Relaxed structures: BaZn2As2

Films of BaZn2As2 with (101) faces were cut to different thicknesses. Each has the bulk's composition, and bare surfaces. Indices refer to the conventional cell of the ordered crystal (I4/mmm). The in-plane lattice was held at the bulk's, and all atoms relaxed.

BaZn2As2 (I4/mmm), relaxed in AM05 (SIESTA):
{"group": "I4/mmm", "cell": {"a": 4.1, "c": 13.284}, "sites": [["As", "4e", 0, 0, 0.3663], ["Ba", "2a", 0, 0, 0], ["Zn", "4d", 0, 0.5, 0.25]]}

The (101) surface of BaZn2As2 (I4/mmm), 3.9 Å film, relaxed in AM05 (SIESTA):
5
Lattice="4.0998 0 0 -2.0499 6.9502 0 0 0 15.8515" pbc="T T F"
As 0 6.016 6.634
Zn 2.05 4.738 7.107
Ba 0 1.194 7.926
Zn 0 4.601 8.744
As 2.05 3.322 9.217

The (101) surface of BaZn2As2 (I4/mmm), 7.8 Å film, relaxed in AM05 (SIESTA):
10
Lattice="4.0998 0 0 -2.0499 6.9502 0 0 0 19.755" pbc="T T F"
As 0 5.901 6.469
Zn 2.05 4.753 7.103
Ba 0 1.055 8.001
Zn 0 5.052 8.895
As 2.05 3.452 9.254
As 2.05 0.131 10.501
Zn 2.05 5.48 10.86
Ba 0 2.528 11.754
Zn 0 5.78 12.652
As 2.05 4.632 13.286

The (101) surface of BaZn2As2 (I4/mmm), 11.7 Å film, relaxed in AM05 (SIESTA):
15
Lattice="4.0998 0 0 -2.0499 6.9502 0 0 0 23.6585" pbc="T T F"
As 0 5.848 6.46
Zn 2.05 4.719 7.129
Ba 0 1.046 7.965
Zn 0 4.985 8.886
As 2.05 3.407 9.289
As 2.05 0.074 10.455
Zn 2.05 5.509 10.803
Ba 0 2.388 11.829
Zn 0 6.219 12.855
As 2.05 4.703 13.204
As 2.05 1.37 14.37
Zn 2.05 6.742 14.773
Ba 0 3.731 15.693
Zn 2.05 0.058 16.529
As 2.05 5.879 17.198
